Tetragonal MoGeSi from first principles

This crystal was built from WGeSi (P4/nmm; itself made from WSi2 by substitution) by replacing W by Mo.

How was it computed?
The DFT code relaxed the cell in PBEsol, with the DFT code's soft PAW datasets, plane waves to 420 eV, Gaussian smearing of 0.1 eV. A copy was also relaxed with the machine-learned potential PET-OMat-S.

Computing times, on virtual CPUs of a shared Intel Xeon (Granite Rapids) server
Method | k-points | One run
PBEsol | 11×11×5 | 27 s on 1 CPU
r2SCAN | 11×11×5 | 17 s on 1 CPU
PET-OMat-S | n/a | under 1 s on 1 CPU
One run is the wall time to compute the 6-atom cell from scratch, at fixed geometry with those k-points, plus any analysis of its bands, orbitals and charges, which differs between methods.

The plasma energy is the unscreened one, from the bands' slopes on the Fermi surface, which was sampled on a fine grid of its own, and not on the k-mesh. It is not the plasmon's energy, which is shifted by transitions between bands. Among metals that have been measured, Drude fits to optical data mostly come within 10% of such values for simple and noble metals. They are up to about 40% lower for transition metals and their compounds, and lower still for strongly correlated ones. The mean over directions is a root mean square. The product ρλ of resistivity and mean free path follows from the Fermi surface alone, which was sampled on a fine grid of its own, and not on the k-mesh. It assumes one mean free path λ for all electrons, and gives neither ρ nor λ by itself. The smaller it is, the less resistivity a thin film's or wire's surfaces add. As a guide to real films it is rough: among metals that have been measured, fits to resistivity against thickness match it for some, and are larger for most, at times tenfold. The mean over directions is a harmonic one.

What does the calculation predict?
Method | Formation energy (eV/atom) | Volume per atom (Å³) | Drude plasma energy (mean over directions), in eV | Resistivity times mean free path, ρλ (mean over directions), in 10⁻¹⁶ Ω m²
PBEsol | −0.415 | 14.05 | 2.31 | 52.9
PET-OMat-S | −0.297 | 14.49 | n/a | n/a

It has no band gap in PBEsol, and the states at the Fermi level are mainly Mo d.

What is known of its stability?
At 0 K, PBEsol finds no imaginary vibration in a supercell of 108 atoms.

Where are the atoms?
The crystal is tetragonal (P4/nmm). Its primitive cell in JSON:
{"lattice_angstrom": [[3.2427, 0.0, 0.0], [0.0, 3.2427, 0.0], [0.0, 0.0, 8.0194]], "species": ["Si", "Si", "Ge", "Ge", "Mo", "Mo"], "fractional": [[0.5, 0.0, 0.0807], [0.0, 0.5, 0.9193], [0.5, 0.0, 0.4073], [0.0, 0.5, 0.5927], [0.5, 0.0, 0.7585], [0.0, 0.5, 0.2415]]}